Computed properties of Ba3TaNbTiO9 (P3m1)

Ba3TaNbTiO9 was derived from Ba3Ta2TiO9 (P-3m1) by replacing 50% of the Ta by Nb in an ordered pattern.

Method
r2SCAN: meta-GGA DFT (VASP), gave the structure
HSE06: hybrid DFT (VASP), at the r2SCAN geometry
PBEsol: plane-wave DFT (VASP), relaxed for itself

Computing times, on virtual CPUs of a shared Intel Xeon server
Method | k-points | One run
r2SCAN (VASP) | 7×7×5 | not given
r2SCAN (GPAW) | 7×7×5 | 6.5 min on 8 CPUs
PBEsol (VASP) | 7×7×5 | not given
HSE06 (VASP) | 6×6×6 | not given
PBEsol+DMFT (w2dynamics) | 8×8×6 | not given
One run is the wall time to compute the 15-atom cell from scratch, at fixed geometry with those k-points, plus any analysis of its bands, orbitals and charges, which differs between methods. HSE06 (VASP) takes its exact exchange from every second k-point along each axis. DMFT's k-points and times are for primitive cells, which can have fewer atoms, and one run covers its bands and all the iterations of its loop.

HSE06 tends to make a metal's bands too wide and its moments too large, so a GGA is often nearer to measurement. The density of states is a broadened average over interpolated bands, and can be 20% or more from the value at the Fermi level itself.

Structure
data_Ba3TaNbTiO9
_symmetry_space_group_name_H-M 'P3m1'
_symmetry_Int_Tables_number 156
_cell_length_a 5.755
_cell_length_b 5.755
_cell_length_c 7.052
_cell_angle_alpha 90
_cell_angle_beta 90
_cell_angle_gamma 120
loop_
_atom_site_label
_atom_site_fract_x
_atom_site_fract_y
_atom_site_fract_z
O1 0.5015 0.0029 0.0013
O2 0.1659 0.3318 0.6658
O3 0.3353 0.1677 0.3322
Ti1 0 0 0.5036
Ba1 0 0 0.9998
Ba2 0.3333 0.6667 0.3367
Ba3 0.6667 0.3333 0.6641
Nb1 0.3333 0.6667 0.8269
Ta1 0.6667 0.3333 0.171

Properties
Property | r2SCAN | HSE06 | PBEsol
Formation energy (eV/atom) | −3.299 | n/a | −3.130
Volume per atom (Å³) | 13.49 | n/a | 13.22
Density of states within 0.4 eV of E_F (states/eV per atom) | 0.25 | 0.19 | 0.23

It has no band gap in r2SCAN, and the states at the Fermi level are mainly Ti d and Nb d. It has none in HSE06 either. Dynamical mean-field theory (PBEsol+DMFT in w2dynamics; U = 3.1 eV and J = 0.48 eV on Nb d; U = 4.6 eV and J = 0.57 eV on Ti d; a static U of 8 eV on O p) describes the paramagnet at 600 K. Such results depend on U and J, and some true Mott insulators stay metals. The paramagnet is a Fermi liquid. It has a mass enhancement of 1.3 and no large unscreened d moment.

Stability
At 0 K, the machine-learned potential SevenNet-l3i5 finds no imaginary vibration in a supercell of 60 atoms. Its r2SCAN energy of mixing from Ba3Ta2TiO9 and Ba3Nb2TiO9 in the P-3m1 structure is −3 meV/atom.